Relaxed structures from a DFT study of Mo on Y's site in YOF (R-3m)

They can include metastable forms and reference structures, such as a clean host or a free molecule. Learned potentials proposed many of the starting structures, and made any amorphous part.

A periodic cell (F22MoO22Y21, charge -4, atomic moments summing to 1 μB), relaxed in r2SCAN:
66
Lattice="7.5924 -6.5752 0 -7.5924 -2.1917 6.2998 -1.8981 -7.6711 -6.2998" pbc="T T T"
F 0.12 -8.905 -5.701
Y -1.963 -9.914 -4.558
Y 1.899 -9.878 -4.567
O -1.837 -7.792 -4.561
Y 3.847 -13.209 -4.469
Y -0.08 -6.559 -4.433
O 0.019 -10.973 -3.991
O 3.78 -10.896 -4.016
O 1.91 -7.708 -4.012
Mo -2.523 -7.838 -2.474
O -1.828 -9.909 -2.295
O 1.904 -9.896 -2.313
O 5.689 -9.798 -2.285
O 0.239 -6.501 -2.264
O -0.047 -13.148 -2.245
O -5.8 -9.923 -2.247
O -4.046 -6.474 -2.127
Y -3.778 -10.831 -1.792
Y 3.835 -10.975 -1.745
Y 0.004 -10.931 -1.722
Y -5.727 -7.728 -1.731
Y 1.882 -7.717 -1.71
Y 5.666 -7.658 -1.72
Y -0.077 -4.458 -1.722
F -5.627 -12.089 -0.731
F -1.94 -12.009 -0.7
F -7.648 -8.801 -0.654
F 3.736 -8.818 -0.683
F -0.051 -2.195 -0.667
F 1.776 -12.019 -0.582
F 0.172 -8.877 -0.58
F -3.808 -8.732 -0.596
F 1.958 -5.449 -0.598
F -1.924 -5.279 -0.549
F -1.892 -14.14 0.642
F 5.534 -7.74 0.591
F -3.803 -10.935 0.662
F -5.741 -7.677 0.724
F 1.901 -7.66 0.712
F -3.894 -4.393 0.732
F 0.027 -4.406 0.704
F 3.79 -4.355 0.701
F -0.084 -10.974 0.751
F -1.916 -7.673 0.86
Y -3.822 -8.765 1.737
Y -0.047 -8.757 1.712
Y -1.934 -5.541 1.731
Y -1.928 -12.077 1.759
Y 3.815 -8.734 1.793
Y -5.734 -5.463 1.76
Y 1.881 -5.465 1.761
O -1.942 -9.865 2.31
O 1.841 -9.858 2.312
O -3.861 -6.573 2.335
O 0.007 -6.579 2.314
O 3.661 -6.573 2.298
O -7.603 -6.526 2.308
O -1.964 -3.397 2.253
O -3.806 -8.761 4.034
O -0.041 -8.764 4.017
O -1.9 -5.505 4.007
O -5.727 -5.487 4.058
Y -3.81 -6.564 4.604
Y -0.025 -6.559 4.595
Y -5.757 -3.308 4.6
F -1.906 -7.67 5.627

A periodic cell (F22MoO22Y21, charge -5, atomic moments summing to 1.6 μB), relaxed in r2SCAN:
66
Lattice="7.5924 -6.5752 0 -7.5924 -2.1917 6.2998 -1.8981 -7.6711 -6.2998" pbc="T T T"
F 0.157 -8.89 -5.702
Y 1.944 -9.841 -4.597
O -1.748 -7.714 -4.577
Y 3.881 -13.199 -4.481
Y -1.907 -9.859 -4.543
O 0.068 -10.956 -3.999
O 3.763 -10.928 -4.039
Mo -2.179 -7.423 -2.476
O 1.951 -9.855 -2.354
O 0.016 -13.151 -2.264
O -1.727 -9.849 -2.308
O 5.721 -9.761 -2.28
O 0.073 -6.707 -2.294
O 3.761 -6.6 -2.217
O -3.952 -6.488 -2.068
Y 3.886 -10.959 -1.758
Y -3.683 -10.77 -1.782
Y 5.731 -7.578 -1.752
Y 0.055 -10.926 -1.727
Y -5.653 -7.736 -1.746
Y 1.887 -7.72 -1.725
Y -0.098 -4.524 -1.747
F -5.576 -12.045 -0.727
F -1.87 -11.964 -0.739
F -7.545 -8.806 -0.667
F 3.768 -8.821 -0.672
F 1.86 -5.498 -0.705
F -0.003 -2.187 -0.679
F 1.882 -11.924 -0.626
F -4.016 -8.88 -0.488
F 0.267 -8.926 -0.524
F -1.884 -5.257 -0.493
F -1.796 -14.094 0.568
F 5.6 -7.715 0.595
F 3.749 -4.356 0.61
F -3.714 -11.008 0.709
F -0.043 -11.04 0.749
F -1.886 -7.665 0.672
F -5.749 -7.552 0.689
F 1.973 -7.621 0.705
F 0.087 -4.357 0.708
F -3.822 -4.358 0.768
Y -0.055 -8.718 1.744
Y 1.953 -5.438 1.736
Y -1.893 -12.127 1.778
Y -7.566 -8.705 1.755
Y -3.696 -8.722 1.779
Y 3.841 -8.74 1.752
Y -1.882 -5.557 1.78
Y -5.703 -5.428 1.754
O -1.878 -9.919 2.277
O -5.625 -9.838 2.252
O 1.868 -9.832 2.285
O 3.746 -6.555 2.29
O -7.53 -6.536 2.345
O -3.851 -6.534 2.285
O 0.096 -6.531 2.258
O -1.878 -3.334 2.262
O 0.088 -8.778 4.045
O -5.664 -5.491 4.04
O -1.845 -5.368 4.036
O -3.835 -2.248 3.981
Y -3.702 -6.57 4.543
Y -0.021 -6.569 4.532
Y -5.674 -3.334 4.583
F -1.844 -7.63 5.677

A periodic cell (F22MoO22Y21, charge -5, atomic moments summing to 1.7 μB), relaxed in r2SCAN:
66
Lattice="7.5924 -6.5752 0 -7.5924 -2.1917 6.2998 -1.8981 -7.6711 -6.2998" pbc="T T T"
F 0.145 -8.856 -5.688
Y 1.906 -9.859 -4.571
Y -1.952 -9.873 -4.472
Y 3.869 -13.215 -4.434
O -1.729 -7.729 -4.445
O 0.037 -10.969 -3.999
O 3.727 -10.921 -4.024
O 1.948 -7.672 -4.02
Mo -2.099 -7.143 -2.399
O -0.005 -13.166 -2.25
O -1.822 -10.047 -2.29
O 1.91 -9.87 -2.319
O 0.079 -6.676 -2.29
O 5.7 -9.779 -2.215
O 3.728 -6.617 -2.194
O -4.03 -6.456 -2.056
Y 0.012 -10.96 -1.698
Y -3.741 -10.858 -1.724
Y 3.844 -10.946 -1.735
Y -5.675 -7.75 -1.722
Y 1.857 -7.732 -1.7
Y 5.703 -7.592 -1.718
Y -0.111 -4.507 -1.73
F -5.614 -12.093 -0.69
F -7.575 -8.8 -0.659
F 1.83 -5.499 -0.663
F -1.892 -12.061 -0.641
F 1.817 -11.939 -0.57
F 3.75 -8.806 -0.641
F -0.005 -2.204 -0.636
F -4.009 -8.888 -0.501
F 0.199 -8.921 -0.527
F -1.905 -5.469 -0.532
F -1.831 -14.168 0.615
F 3.741 -4.397 0.647
F -3.75 -11.013 0.721
F 5.613 -7.731 0.656
F -5.74 -7.589 0.708
F 1.934 -7.643 0.719
F -3.811 -4.388 0.731
F 0 -4.387 0.733
F -0.081 -11.011 0.787
F -1.905 -7.719 0.756
Y -1.917 -12.169 1.812
Y -3.724 -8.754 1.792
Y -0.085 -8.757 1.769
Y 3.808 -8.766 1.776
Y -7.562 -8.717 1.755
Y -1.899 -5.583 1.797
Y 1.928 -5.461 1.759
Y -5.714 -5.444 1.767
O -1.917 -9.955 2.325
O 1.866 -9.857 2.299
O -3.869 -6.551 2.307
O 0.073 -6.559 2.287
O 3.725 -6.597 2.316
O -7.536 -6.533 2.341
O -1.938 -3.358 2.292
O -3.855 -2.269 4.018
O 0.07 -8.811 4.066
O -5.686 -5.508 4.06
O -1.871 -5.411 4.064
Y -3.731 -6.605 4.568
Y -0.038 -6.596 4.56
Y -5.695 -3.357 4.606
F -1.865 -7.664 5.703

A periodic cell (F22MoO22Y21, charge -5, atomic moments summing to 1.6 μB), relaxed in r2SCAN:
66
Lattice="7.5924 -6.5752 0 -7.5924 -2.1917 6.2998 -1.8981 -7.6711 -6.2998" pbc="T T T"
F 0.118 -8.887 -5.694
Y -1.977 -9.921 -4.559
Y 1.902 -9.867 -4.57
O -1.824 -7.8 -4.506
Y 3.852 -13.207 -4.445
Y -0.064 -6.556 -4.444
O 0.019 -10.962 -3.992
O 3.773 -10.895 -4.015
O 1.91 -7.706 -4.014
Mo -2.541 -7.841 -2.444
O -0.056 -13.154 -2.255
O -5.792 -9.921 -2.252
O -1.821 -9.917 -2.297
O 1.902 -9.907 -2.311
O 5.697 -9.78 -2.284
O 0.226 -6.501 -2.268
O 3.708 -6.618 -2.229
O -4.069 -6.463 -2.108
Y -3.78 -10.823 -1.784
Y 5.668 -7.588 -1.762
Y 3.855 -10.967 -1.739
Y -0.001 -10.945 -1.717
Y -5.747 -7.729 -1.729
Y 1.856 -7.733 -1.701
Y -0.076 -4.448 -1.72
F -5.643 -12.098 -0.721
F -1.922 -12.011 -0.681
F -7.64 -8.799 -0.651
F 3.736 -8.826 -0.674
F -0.042 -2.198 -0.659
F 1.757 -12.025 -0.581
F 0.163 -8.899 -0.562
F -3.824 -8.724 -0.593
F 1.958 -5.437 -0.602
F -1.918 -5.256 -0.528
F -1.891 -14.163 0.632
F 5.546 -7.735 0.581
F -3.814 -10.938 0.653
F -5.751 -7.679 0.722
F -1.909 -7.669 0.741
F 1.904 -7.655 0.7
F -3.907 -4.391 0.715
F 0.04 -4.395 0.701
F 3.799 -4.355 0.701
F -0.083 -10.979 0.757
Y -0.097 -8.728 1.749
Y 1.902 -5.453 1.746
Y -1.927 -12.101 1.754
Y -3.769 -8.731 1.774
Y 3.814 -8.74 1.781
Y -1.933 -5.597 1.768
Y -5.752 -5.442 1.757
O -1.969 -3.403 2.24
O -1.945 -9.925 2.269
O 1.845 -9.848 2.304
O 3.669 -6.576 2.295
O -7.603 -6.534 2.306
O -3.909 -6.541 2.298
O 0.052 -6.547 2.277
O 0.034 -8.808 4.046
O -5.722 -5.499 4.048
O -1.89 -5.393 4.045
Y -0.08 -6.596 4.549
Y -3.744 -6.602 4.559
Y -5.727 -3.336 4.601
F -1.903 -7.667 5.685

A periodic cell (F44MoO44Y43, charge +3), relaxed in r2SCAN:
132
Lattice="-1.8981 -1.0959 12.5995 -11.3886 2.1917 -6.2998 3.7962 -10.9587 -6.2998" pbc="T T T"
O -7.588 -8.772 -10.235
O -7.591 -4.318 -8.636
O -6.035 -7.88 -8.428
Mo -7.587 -8.77 -8.305
Y -3.692 -8.861 -7.979
Y -5.724 -5.372 -7.983
F -3.942 -6.678 -7.152
F -1.873 -9.892 -6.99
F -9.469 -3.247 -7.001
F -7.588 -6.325 -6.945
F -7.575 -8.771 -6.251
F -1.957 -5.547 -5.68
F 0.024 -8.797 -5.636
F -3.703 -8.735 -5.598
F -9.544 -5.417 -5.603
F -5.615 -5.447 -5.609
F -7.647 -2.135 -5.568
F -9.529 1.123 -5.615
Y 1.865 -9.832 -4.721
Y -3.786 -6.586 -4.577
Y 0.003 -6.588 -4.568
Y -7.567 -6.524 -4.614
Y -5.672 -3.282 -4.554
Y -7.584 -0.007 -4.557
Y -1.873 -9.866 -4.538
Y -9.481 -3.278 -4.529
O -5.731 -7.704 -4.1
O 1.908 -7.765 -3.954
O -1.853 -7.681 -3.997
O -7.582 -4.377 -4.022
O -3.774 -4.394 -3.997
O -5.675 -1.1 -4.015
O -9.582 -1.04 -3.914
O -5.68 -9.858 -2.328
O -1.9 -9.889 -2.276
O -7.558 -6.573 -2.318
O -3.789 -6.604 -2.335
O 0.028 -6.56 -2.284
O -9.439 -3.293 -2.259
O -5.668 -3.3 -2.285
O -1.88 -3.287 -2.31
O -7.518 -0.052 -2.323
O -3.764 -0.001 -2.306
O 2.254 -10.056 -2.126
O -11.372 0.398 -2.119
Y -9.451 -7.668 -1.811
Y -5.671 -7.676 -1.79
Y -0.004 -4.378 -1.778
Y -1.884 -1.105 -1.787
Y -1.879 -7.677 -1.742
Y 1.932 -7.548 -1.687
Y -7.553 -4.412 -1.728
Y -3.771 -4.4 -1.736
Y -9.359 -1.137 -1.667
Y -5.624 -1.126 -1.735
F 0.157 -8.849 -0.834
F -7.576 -8.772 -0.713
F -3.786 -8.758 -0.679
F -9.482 -5.524 -0.687
F -5.642 -5.488 -0.669
F -1.898 -5.489 -0.691
F -3.747 -2.197 -0.677
F 0.016 -2.19 -0.693
F -7.532 -2.194 -0.649
F -9.246 0.968 -0.643
F -0.038 -10.918 0.696
F -9.468 -7.735 0.677
F -5.712 -7.69 0.661
F -1.815 -7.696 0.655
F -7.589 -4.457 0.713
F -3.733 -4.354 0.747
F 0.01 -4.37 0.667
F -9.486 -1.16 0.692
F -5.6 -1.074 0.736
F -1.846 -1.072 0.686
Y -7.528 -8.744 1.582
Y 0.009 -2.256 1.585
Y -3.785 -8.776 1.732
Y 0.024 -8.766 1.71
Y -9.477 -5.478 1.729
Y -5.675 -5.486 1.742
Y -11.387 -2.189 1.701
Y -7.578 -2.2 1.743
Y -3.787 -2.198 1.744
Y -9.436 1.078 1.681
Y -1.882 -5.492 1.75
O 1.981 -9.888 2.195
O -11.375 0.072 2.193
O -1.899 -9.853 2.276
O -3.787 -6.601 2.273
O 0.007 -6.549 2.314
O -9.485 -3.288 2.276
O -5.695 -3.307 2.273
O -7.571 0 2.271
O -5.777 -9.817 2.373
O -7.585 -6.688 2.366
O -1.791 -3.242 2.377
O -3.678 0.054 2.381
O -11.406 -2.15 3.94
O -3.773 -8.801 4.014
O 0.046 -8.78 3.952
O -5.706 -5.475 4.019
O -1.928 -5.5 4.022
O -7.599 -2.177 4.008
O -3.852 -2.228 3.977
Y -1.865 -9.862 4.526
Y -9.507 -3.231 4.544
Y -11.379 0.024 4.484
Y -3.807 -6.613 4.553
Y 0.017 -6.586 4.559
Y -5.729 -3.298 4.562
Y -2.003 -3.337 4.62
Y -3.868 -0.08 4.623
Y -7.612 0.011 4.564
F 0.008 -4.243 5.461
F 0.024 -10.952 5.601
F -1.857 -7.697 5.607
F -7.649 -4.368 5.614
F -3.804 -4.394 5.605
F -2.098 -1.224 5.643
F -9.53 -1.071 5.607
F -5.705 -1.098 5.624
F 0.027 -6.561 6.97
F -1.883 -3.358 6.986
F -5.704 -3.311 6.963
F -7.65 0.013 7.013
Y -3.803 -4.404 8.019
Y -5.697 -1.1 8.026
Y -1.925 -1.115 7.976
O -3.79 -2.204 8.546
O -1.909 -5.518 8.556
O -1.896 -1.096 10.27

A periodic cell (F44MoO44Y43, charge +1, atomic moments summing to 1.9 μB), relaxed in r2SCAN:
132
Lattice="-1.8981 -1.0959 12.5995 -11.3886 2.1917 -6.2998 3.7962 -10.9587 -6.2998" pbc="T T T"
O -7.589 -8.779 -10.277
O -7.591 -4.367 -8.61
O -5.909 -7.812 -8.513
Mo -7.591 -8.779 -8.194
Y -3.78 -8.818 -7.997
Y -5.723 -5.469 -7.999
F -3.868 -6.631 -7.055
F -1.901 -9.886 -6.982
F -9.472 -3.294 -6.985
F -7.59 -6.435 -6.947
F -7.586 -8.776 -5.886
F 0.01 -8.791 -5.613
F -3.747 -8.749 -5.59
F -9.53 -5.466 -5.594
F -5.648 -5.477 -5.594
F -1.926 -5.518 -5.635
F -7.617 -2.175 -5.583
F -9.495 1.092 -5.606
Y -5.685 -9.874 -4.6
Y 1.902 -9.874 -4.602
Y -7.584 -6.583 -4.597
Y -3.791 -6.59 -4.56
Y 0.004 -6.596 -4.552
Y -5.685 -3.299 -4.552
Y -7.588 -0.012 -4.552
Y -1.885 -9.873 -4.544
Y -9.489 -3.294 -4.54
O -5.714 -7.699 -4.039
O -1.876 -7.683 -3.992
O 1.901 -7.729 -3.969
O -7.59 -4.397 -4.012
O -3.783 -4.396 -3.994
O -9.533 -1.082 -3.951
O -5.684 -1.11 -4.006
O -5.688 -9.869 -2.298
O -1.893 -9.886 -2.279
O -7.579 -6.587 -2.294
O -3.794 -6.598 -2.3
O 0.021 -6.587 -2.276
O -9.469 -3.295 -2.27
O -5.684 -3.307 -2.282
O -1.884 -3.298 -2.288
O -7.558 -0.031 -2.305
O -3.78 -0.012 -2.288
O 2.119 -9.996 -2.216
O -11.381 0.24 -2.209
Y -9.472 -7.683 -1.758
Y -1.884 -1.108 -1.753
Y -5.689 -7.686 -1.747
Y -1.885 -7.686 -1.729
Y 1.932 -7.655 -1.702
Y -7.58 -4.408 -1.731
Y -3.783 -4.4 -1.729
Y 0.003 -4.399 -1.738
Y -9.444 -1.097 -1.694
Y -5.665 -1.12 -1.73
F 0.075 -8.819 -0.754
F -7.589 -8.782 -0.678
F -3.788 -8.775 -0.676
F -9.487 -5.503 -0.681
F -5.672 -5.492 -0.67
F -1.896 -5.496 -0.68
F -7.57 -2.196 -0.667
F -3.778 -2.207 -0.677
F 0.01 -2.197 -0.673
F -9.344 1.005 -0.643
F -0.025 -10.938 0.705
F -9.482 -7.696 0.69
F -5.7 -7.69 0.689
F -1.858 -7.696 0.68
F -7.593 -4.43 0.707
F -3.764 -4.382 0.722
F 0.008 -4.389 0.688
F -9.494 -1.156 0.702
F -5.65 -1.099 0.718
F -1.883 -1.103 0.693
Y -7.585 -8.779 1.7
Y -3.795 -8.78 1.748
Y 0.007 -8.778 1.737
Y -9.483 -5.493 1.742
Y -5.689 -5.5 1.749
Y -11.386 -2.202 1.733
Y -7.587 -2.208 1.744
Y -3.789 -2.206 1.746
Y 0.007 -2.206 1.702
Y -1.887 -5.491 1.753
O -1.903 -9.869 2.299
O 1.934 -9.887 2.259
O -5.733 -9.847 2.344
O -7.587 -6.64 2.343
O -3.789 -6.595 2.294
O 0.001 -6.574 2.312
O -9.488 -3.303 2.295
O -5.694 -3.311 2.291
O -1.844 -3.279 2.345
O -11.382 0.02 2.257
O -7.589 -0.009 2.282
O -3.743 0.014 2.346
O -3.794 -8.788 4.023
O 0.019 -8.784 3.996
O -5.702 -5.493 4.023
O -1.907 -5.491 4.024
O -11.393 -2.186 3.991
O -7.592 -2.198 4.015
O -3.821 -2.221 3.993
Y -11.38 0.002 4.54
Y -1.891 -9.873 4.563
Y -3.798 -6.596 4.57
Y 0.007 -6.585 4.569
Y -9.494 -3.277 4.563
Y -5.709 -3.308 4.57
Y -1.931 -3.292 4.6
Y -3.801 -0.05 4.6
Y -7.598 -0.004 4.565
F 0.003 -4.326 5.546
F 0.015 -10.971 5.624
F -1.882 -7.69 5.619
F -7.621 -4.4 5.62
F -3.79 -4.387 5.615
F -2.024 -1.185 5.647
F -9.498 -1.1 5.618
F -5.687 -1.107 5.624
F 0.013 -6.581 6.987
F -5.7 -3.31 6.983
F -1.881 -3.343 7.002
F -7.619 -0.002 7.007
Y -3.795 -4.401 8.039
Y -5.692 -1.107 8.039
Y -1.891 -1.106 7.996
O -1.901 -5.512 8.589
O -3.785 -2.203 8.573
O -1.89 -1.106 10.297

A periodic cell (F44MoO44Y43, charge -1, atomic moments summing to 3.6 μB), relaxed in r2SCAN:
132
Lattice="-1.8981 -1.0959 12.5995 -11.3886 2.1917 -6.2998 3.7962 -10.9587 -6.2998" pbc="T T T"
O -7.577 -8.778 -10.41
O -5.601 -7.581 -8.605
O -7.577 -4.362 -8.614
Mo -7.089 -9.059 -8.416
Y -3.766 -8.771 -8.034
Y -5.711 -5.465 -8.015
F -1.881 -9.871 -6.981
F -3.763 -6.575 -6.964
F -9.468 -3.299 -6.97
F -7.567 -6.413 -6.913
F -3.773 -8.77 -5.609
F 0.008 -8.776 -5.601
F -9.517 -5.483 -5.579
F -5.633 -5.467 -5.583
F -1.876 -5.48 -5.597
F -7.574 -2.199 -5.606
F -9.462 1.073 -5.625
F -7.586 -8.771 -5.486
Y -5.706 -9.854 -4.551
Y -7.581 -6.61 -4.592
Y -3.772 -6.578 -4.554
Y -9.475 -3.314 -4.566
Y -5.677 -3.299 -4.556
Y -7.587 -0.005 -4.558
Y -1.886 -9.878 -4.549
Y 1.893 -9.865 -4.523
Y 0.022 -6.591 -4.547
O -5.656 -7.665 -3.991
O -1.881 -7.682 -3.996
O 1.922 -7.658 -4.023
O -7.576 -4.397 -4.011
O -3.77 -4.385 -3.986
O -9.471 -1.125 -4.016
O -5.685 -1.102 -3.999
O -5.681 -9.868 -2.277
O -1.881 -9.875 -2.281
O 1.81 -9.819 -2.33
O -7.579 -6.592 -2.288
O -3.768 -6.581 -2.275
O 0.02 -6.597 -2.276
O -9.477 -3.304 -2.292
O -5.682 -3.301 -2.287
O -1.874 -3.297 -2.276
O -11.422 -0.125 -2.309
O -7.574 -0.01 -2.278
O -3.783 -0.011 -2.285
Y -9.481 -7.682 -1.73
Y -5.676 -7.673 -1.735
Y -1.868 -7.692 -1.722
Y 1.941 -7.732 -1.726
Y -7.578 -4.405 -1.741
Y -3.777 -4.391 -1.724
Y 0.023 -4.413 -1.726
Y -9.473 -1.125 -1.74
Y -5.678 -1.11 -1.73
Y -1.879 -1.098 -1.731
F -7.572 -8.774 -0.679
F -3.781 -8.776 -0.676
F -9.48 -5.482 -0.693
F -5.685 -5.489 -0.687
F -1.882 -5.489 -0.672
F -7.586 -2.205 -0.696
F -3.788 -2.205 -0.688
F 0.018 -2.21 -0.682
F -0.008 -8.769 -0.645
F -9.478 1.086 -0.599
F -0.019 -10.944 0.722
F -9.471 -7.669 0.681
F -5.675 -7.672 0.684
F -1.901 -7.674 0.704
F -7.585 -4.383 0.673
F -3.797 -4.402 0.685
F 0.011 -4.404 0.689
F -9.478 -1.108 0.686
F -5.702 -1.108 0.676
F -1.89 -1.12 0.679
Y -3.777 -8.772 1.741
Y 0.002 -8.772 1.749
Y -7.549 -8.747 1.705
Y -9.48 -5.479 1.728
Y -5.691 -5.48 1.742
Y -11.379 -2.205 1.74
Y -7.588 -2.192 1.732
Y -3.799 -2.203 1.728
Y 0.004 -2.244 1.706
Y -1.901 -5.492 1.751
O -5.663 -9.867 2.283
O -1.898 -9.87 2.313
O 1.886 -9.86 2.309
O -7.581 -6.564 2.276
O -3.797 -6.583 2.306
O -0.003 -6.574 2.31
O -9.479 -3.282 2.288
O -5.703 -3.299 2.285
O -1.907 -3.308 2.275
O -11.375 -0.032 2.309
O -7.587 -0.003 2.3
O -3.805 -0.033 2.274
O -3.783 -8.774 4.02
O 0.002 -8.769 4.026
O -5.689 -5.477 4.017
O -1.904 -5.488 4.025
O -11.376 -2.207 4.022
O -7.585 -2.196 4.008
O -3.812 -2.22 3.985
Y -1.882 -9.874 4.583
Y -3.798 -6.578 4.579
Y 0 -6.576 4.576
Y -9.481 -3.295 4.569
Y -5.692 -3.288 4.567
Y -1.922 -3.281 4.582
Y -11.375 -0.011 4.571
Y -7.568 -0.008 4.573
Y -3.732 -0.012 4.574
F 0.011 -10.968 5.614
F -1.894 -7.681 5.627
F -7.587 -4.379 5.628
F -3.802 -4.389 5.633
F 0.017 -4.406 5.626
F -9.468 -1.106 5.618
F -5.683 -1.115 5.628
F -2.029 -1.199 5.685
F 0.008 -6.579 6.985
F -5.685 -3.298 7
F -1.879 -3.344 7.017
F -7.574 -0.009 6.992
Y -5.678 -1.105 8.04
Y -1.867 -1.089 8.01
Y -3.777 -4.389 8.052
O -1.884 -5.502 8.613
O -3.78 -2.2 8.597
O -1.879 -1.106 10.317

A periodic cell (F44MoO44Y43, charge -3, atomic moments summing to 1.9 μB), relaxed in r2SCAN:
132
Lattice="-1.8981 -1.0959 12.5995 -11.3886 2.1917 -6.2998 3.7962 -10.9587 -6.2998" pbc="T T T"
O -7.578 -8.846 -10.513
Mo -7.608 -7.916 -8.658
O -5.486 -7.663 -8.542
O -7.593 -4.294 -8.545
Y -5.736 -5.507 -8.086
Y -3.78 -8.806 -8.019
F -1.885 -9.888 -6.974
F -9.501 -3.27 -6.96
F -7.594 -6.556 -6.896
F -3.744 -6.536 -6.933
F -9.433 1.061 -5.652
F -0.038 -8.751 -5.613
F -3.754 -8.73 -5.58
F -9.505 -5.477 -5.599
F -5.687 -5.475 -5.6
F -1.888 -5.451 -5.588
F -7.563 -2.204 -5.626
F -7.594 -8.774 -5.444
Y -5.719 -9.853 -4.608
Y -1.89 -9.867 -4.55
Y -7.597 -6.608 -4.566
Y -3.794 -6.573 -4.561
Y -0.025 -6.558 -4.55
Y -9.485 -3.292 -4.561
Y -5.692 -3.301 -4.577
Y -7.581 0.006 -4.579
Y 1.936 -9.824 -4.486
O -5.671 -7.657 -3.986
O -1.906 -7.664 -3.981
O 1.815 -7.579 -4.04
O -7.593 -4.39 -4.01
O -3.789 -4.377 -3.999
O -9.441 -1.116 -4.047
O -5.667 -1.111 -4.024
O -11.387 -0.198 -2.361
O -5.694 -9.858 -2.293
O -1.922 -9.861 -2.28
O -7.597 -6.578 -2.286
O -3.795 -6.566 -2.271
O -0.021 -6.556 -2.266
O -9.493 -3.282 -2.294
O -5.702 -3.296 -2.301
O -1.902 -3.28 -2.278
O -7.556 -0.029 -2.331
O -3.793 0.001 -2.287
O 1.678 -9.839 -2.208
Y 1.932 -7.684 -1.771
Y -9.501 -7.666 -1.724
Y -5.695 -7.675 -1.724
Y -1.889 -7.672 -1.718
Y -7.61 -4.378 -1.732
Y -3.798 -4.381 -1.734
Y 0.004 -4.386 -1.715
Y -5.699 -1.104 -1.748
Y -1.888 -1.082 -1.716
Y -9.514 -1.047 -1.743
F -7.583 -8.761 -0.693
F -3.799 -8.769 -0.68
F -9.497 -5.452 -0.697
F -5.701 -5.471 -0.699
F -1.907 -5.471 -0.67
F -7.592 -2.183 -0.697
F -3.824 -2.204 -0.711
F -0.001 -2.193 -0.695
F -0.076 -8.728 -0.624
F -9.304 0.982 -0.6
F -9.487 -7.615 0.613
F -0.048 -10.926 0.727
F -5.662 -7.655 0.678
F -1.933 -7.653 0.714
F -7.599 -4.355 0.651
F -3.806 -4.388 0.66
F -0.011 -4.398 0.693
F -9.511 -1.146 0.716
F -5.716 -1.105 0.664
F -1.95 -1.13 0.65
Y -0.013 -8.755 1.741
Y -5.674 -5.459 1.73
Y -11.378 -2.212 1.749
Y -7.612 -2.202 1.723
Y -3.807 -2.179 1.727
Y -3.811 -8.768 1.757
Y -7.619 -8.723 1.79
Y -9.495 -5.561 1.794
Y -1.908 -5.471 1.761
Y 0 -2.228 1.764
O -7.513 -6.48 2.243
O -5.649 -9.893 2.275
O -1.91 -9.857 2.314
O 1.866 -9.847 2.308
O -3.792 -6.571 2.307
O -0.008 -6.566 2.303
O -9.487 -3.299 2.303
O -5.714 -3.282 2.272
O -1.948 -3.302 2.264
O -11.384 -0.027 2.312
O -7.601 -0.001 2.279
O -3.841 -0.031 2.286
O -3.778 -8.759 4.032
O -0.014 -8.75 4.026
O -5.676 -5.466 4.009
O -1.901 -5.473 4.025
O -11.386 -2.191 4.032
O -7.581 -2.185 4
O -3.829 -2.226 3.982
Y -7.596 0.004 4.547
Y -1.896 -9.857 4.589
Y -3.807 -6.564 4.577
Y -0.002 -6.55 4.585
Y -9.481 -3.27 4.57
Y -5.693 -3.303 4.556
Y -1.873 -3.239 4.569
Y -11.389 0.009 4.579
Y -3.817 -0.044 4.585
F -0.004 -10.951 5.609
F -1.905 -7.656 5.631
F -7.566 -4.374 5.625
F -3.797 -4.379 5.64
F -9.454 -1.091 5.599
F -5.709 -1.122 5.631
F 0.001 -4.412 5.657
F -2.085 -1.211 5.711
F -0.009 -6.562 6.987
F -5.677 -3.293 6.996
F -1.88 -3.339 7.028
F -7.56 -0.001 6.973
Y -3.782 -4.368 8.046
Y -5.683 -1.09 8.044
Y -1.868 -1.084 8
O -1.901 -5.473 8.625
O -3.788 -2.185 8.598
O -1.893 -1.088 10.312
